Relaxed structures: CsKFe4As4

A uniaxial stress strained CsKFe4As4 along [100]. Positive strain is tensile. Indices refer to the conventional cell of the ordered crystal (Cmmm). On the tetragonal axes of the simpler crystal in which K and Cs aren't told apart, [100] is of the type <110>. The atoms and the rest of the lattice relaxed, so that the only stress is the imposed one.

CsKFe4As4 (Cmmm), -0.75% uniaxial strain along [100], spin-polarized, relaxed in PBE (VASP):
{"group": "Cmmm", "cell": {"a": 5.271, "b": 15.106, "c": 5.31}, "sites": [["As", "4i", 0, 0.3434, 0], ["As", "4j", 0, 0.1567, 0.5], ["Cs", "2a", 0, 0, 0], ["Fe", "8m", 0.25, 0.25, 0.2497], ["K", "2c", 0, 0.5, 0.5]]}

CsKFe4As4 (Cmmm), -1.5% uniaxial strain along [100], spin-polarized, relaxed in PBE (VASP):
{"group": "Cmmm", "cell": {"a": 5.231, "b": 15.163, "c": 5.312}, "sites": [["As", "4i", 0, 0.3436, 0], ["As", "4j", 0, 0.1564, 0.5], ["Cs", "2a", 0, 0, 0], ["Fe", "8m", 0.25, 0.25, 0.2498], ["K", "2c", 0, 0.5, 0.5]]}

CsKFe4As4 (Cmmm), -2.25% uniaxial strain along [100], spin-polarized, relaxed in PBE (VASP):
{"group": "Cmmm", "cell": {"a": 5.191, "b": 15.218, "c": 5.315}, "sites": [["As", "4i", 0, 0.3438, 0], ["As", "4j", 0, 0.156, 0.5], ["Cs", "2a", 0, 0, 0], ["Fe", "8m", 0.25, 0.25, 0.2499], ["K", "2c", 0, 0.5, 0.5]]}

CsKFe4As4 (Cmmm), -2.25% uniaxial strain along [100], other dimensions held, spin-polarized, relaxed in PBE (VASP):
{"group": "Cmmm", "cell": {"a": 5.191, "b": 15.052, "c": 5.308}, "sites": [["As", "4i", 0, 0.3446, 0], ["As", "4j", 0, 0.1552, 0.5], ["Cs", "2a", 0, 0, 0], ["Fe", "8m", 0.25, 0.25, 0.2499], ["K", "2c", 0, 0.5, 0.5]]}
